Relaxed structures: Zr3Mo3N4

In Zr3Mo3N4, every Mo atom was replaced by V or Nb. Each began in the structure of Zr3Mo3N4, and the atoms and the lattice relaxed within its symmetry.

Zr3Mo3N4 (R32), relaxed in SG4 (VASP):
{"group": "R32", "cell": {"a": 5.256, "c": 15.579}, "sites": [["Mo", "9e", 0, 0.3243, 0.5], ["N", "6c", 0, 0, 0.0972], ["N", "6c", 0, 0, 0.4186], ["Zr", "9d", 0, 0.6726, 0]]}

Zr3Mo3N4 (R32), relaxed in optB88-vdW (VASP):
{"group": "R32", "cell": {"a": 5.313, "c": 15.749}, "sites": [["Mo", "9e", 0, 0.325, 0.5], ["N", "6c", 0, 0, 0.0973], ["N", "6c", 0, 0, 0.4183], ["Zr", "9d", 0, 0.6721, 0]]}

Zr3Mo3N4 (R32), relaxed in r2SCAN+SOC (our DFT code):
{"group": "R32", "cell": {"a": 5.299, "c": 15.686}, "sites": [["Mo", "9e", 0, 0.3245, 0.5], ["N", "6c", 0, 0, 0.0976], ["N", "6c", 0, 0, 0.4184], ["Zr", "9d", 0, 0.6721, 0]]}

Zr3V3N4 (R32), relaxed in PBEsol (our DFT code):
{"group": "R32", "cell": {"a": 5.228, "c": 14.891}, "sites": [["N", "6c", 0, 0, 0.1022], ["N", "6c", 0, 0, 0.4198], ["V", "9e", 0, 0.3188, 0.5], ["Zr", "9d", 0, 0.6747, 0]]}

Zr3V3N4 (R32), relaxed in SG4 (VASP):
{"group": "R32", "cell": {"a": 5.231, "c": 14.879}, "sites": [["N", "6c", 0, 0, 0.1018], ["N", "6c", 0, 0, 0.4197], ["V", "9e", 0, 0.319, 0.5], ["Zr", "9d", 0, 0.6746, 0]]}

Zr3V3N4 (R32), relaxed in optB88-vdW (VASP):
{"group": "R32", "cell": {"a": 5.295, "c": 14.999}, "sites": [["N", "6c", 0, 0, 0.102], ["N", "6c", 0, 0, 0.4192], ["V", "9e", 0, 0.3196, 0.5], ["Zr", "9d", 0, 0.6741, 0]]}

Zr3V3N4 (R32), relaxed in r2SCAN+SOC (our DFT code):
{"group": "R32", "cell": {"a": 5.275, "c": 14.944}, "sites": [["N", "6c", 0, 0, 0.1021], ["N", "6c", 0, 0, 0.4195], ["V", "9e", 0, 0.3201, 0.5], ["Zr", "9d", 0, 0.6739, 0]]}

Zr3V3N4 (R32), relaxed in HSE06 (our DFT code):
{"group": "R32", "cell": {"a": 5.27, "c": 14.697}, "sites": [["N", "6c", 0, 0, 0.1022], ["N", "6c", 0, 0, 0.4189], ["V", "9e", 0, 0.3214, 0.5], ["Zr", "9d", 0, 0.6737, 0]]}

Zr3Nb3N4 (R32), relaxed in PBEsol (our DFT code):
{"group": "R32", "cell": {"a": 5.41, "c": 15.455}, "sites": [["N", "6c", 0, 0, 0.0934], ["N", "6c", 0, 0, 0.4148], ["Nb", "9e", 0, 0.3239, 0.5], ["Zr", "9d", 0, 0.674, 0]]}

Zr3Nb3N4 (R32), relaxed in SG4 (VASP):
{"group": "R32", "cell": {"a": 5.406, "c": 15.444}, "sites": [["N", "6c", 0, 0, 0.0934], ["N", "6c", 0, 0, 0.415], ["Nb", "9e", 0, 0.324, 0.5], ["Zr", "9d", 0, 0.6739, 0]]}

Zr3Nb3N4 (R32), relaxed in optB88-vdW (VASP):
{"group": "R32", "cell": {"a": 5.488, "c": 15.583}, "sites": [["N", "6c", 0, 0, 0.0924], ["N", "6c", 0, 0, 0.4134], ["Nb", "9e", 0, 0.3252, 0.5], ["Zr", "9d", 0, 0.6734, 0]]}

Zr3Nb3N4 (R32), relaxed in r2SCAN+SOC (our DFT code):
{"group": "R32", "cell": {"a": 5.464, "c": 15.497}, "sites": [["N", "6c", 0, 0, 0.0932], ["N", "6c", 0, 0, 0.4143], ["Nb", "9e", 0, 0.325, 0.5], ["Zr", "9d", 0, 0.6733, 0]]}

Zr3Nb3N4 (R32), relaxed in HSE06 (our DFT code):
{"group": "R32", "cell": {"a": 5.443, "c": 15.362}, "sites": [["N", "6c", 0, 0, 0.0931], ["N", "6c", 0, 0, 0.4141], ["Nb", "9e", 0, 0.3249, 0.5], ["Zr", "9d", 0, 0.6735, 0]]}

Zr3Nb3N4 (R32), held on the lattice of Zr3Mo3N4, relaxed in r2SCAN (our DFT code):
{"group": "R32", "cell": {"a": 5.298, "c": 15.69}, "sites": [["N", "6c", 0, 0, 0.0921], ["N", "6c", 0, 0, 0.4161], ["Nb", "9e", 0, 0.3261, 0.5], ["Zr", "9d", 0, 0.6723, 0]]}

Zr3Nb3N4 (R32), held on the lattice of Zr3Mo3N4, relaxed in PBEsol (our DFT code):
{"group": "R32", "cell": {"a": 5.257, "c": 15.591}, "sites": [["N", "6c", 0, 0, 0.0922], ["N", "6c", 0, 0, 0.4163], ["Nb", "9e", 0, 0.3257, 0.5], ["Zr", "9d", 0, 0.6726, 0]]}

Zr3Nb3N4 (R32), held on the lattice of Zr3Mo3N4, relaxed in SG4 (VASP):
{"group": "R32", "cell": {"a": 5.257, "c": 15.576}, "sites": [["N", "6c", 0, 0, 0.0923], ["N", "6c", 0, 0, 0.4164], ["Nb", "9e", 0, 0.3256, 0.5], ["Zr", "9d", 0, 0.6726, 0]]}

Zr3Nb3N4 (R32), held on the lattice of Zr3Mo3N4, relaxed in optB88-vdW (VASP):
{"group": "R32", "cell": {"a": 5.312, "c": 15.754}, "sites": [["N", "6c", 0, 0, 0.091], ["N", "6c", 0, 0, 0.4154], ["Nb", "9e", 0, 0.3269, 0.5], ["Zr", "9d", 0, 0.6719, 0]]}

Zr3Nb3N4 (R32), held on the lattice of Zr3Mo3N4, relaxed in r2SCAN+SOC (our DFT code):
{"group": "R32", "cell": {"a": 5.299, "c": 15.686}, "sites": [["N", "6c", 0, 0, 0.0921], ["N", "6c", 0, 0, 0.4161], ["Nb", "9e", 0, 0.3261, 0.5], ["Zr", "9d", 0, 0.6723, 0]]}

Zr3Nb3N4 (R32), held on the lattice of Zr3Mo3N4, relaxed in HSE06 (our DFT code):
{"group": "R32", "cell": {"a": 5.267, "c": 15.582}, "sites": [["N", "6c", 0, 0, 0.0921], ["N", "6c", 0, 0, 0.4161], ["Nb", "9e", 0, 0.3257, 0.5], ["Zr", "9d", 0, 0.6726, 0]]}
